Relaxed structures: NiFe

In NiFe, every Ni atom was replaced by Mn, Co, Pd or Pt. Each began in the structure of NiFe, and the atoms and the lattice relaxed within its symmetry.

NiFe (Pm-3m), spin-polarized, unstable to distortion according to a learned potential, relaxed in WC (GPAW):
{"group": "Pm-3m", "cell": {"a": 2.819}, "sites": [["Fe", "1a", 0, 0, 0], ["Ni", "1b", 0.5, 0.5, 0.5]]}

PdFe (Pm-3m), spin-polarized, not the ground state, unstable to distortion according to a learned potential, relaxed in WC (GPAW):
{"group": "Pm-3m", "cell": {"a": 3.012}, "sites": [["Fe", "1a", 0, 0, 0], ["Pd", "1b", 0.5, 0.5, 0.5]]}

PtFe (Pm-3m), spin-polarized, not the ground state, unstable to distortion according to a learned potential, relaxed in PBEsol (VASP):
{"group": "Pm-3m", "cell": {"a": 3.011}, "sites": [["Fe", "1a", 0, 0, 0], ["Pt", "1b", 0.5, 0.5, 0.5]]}

PtFe (Pm-3m), held on the lattice of NiFe, spin-polarized, relaxed in PBEsol (VASP):
{"group": "Pm-3m", "cell": {"a": 2.807}, "sites": [["Fe", "1a", 0, 0, 0], ["Pt", "1b", 0.5, 0.5, 0.5]]}
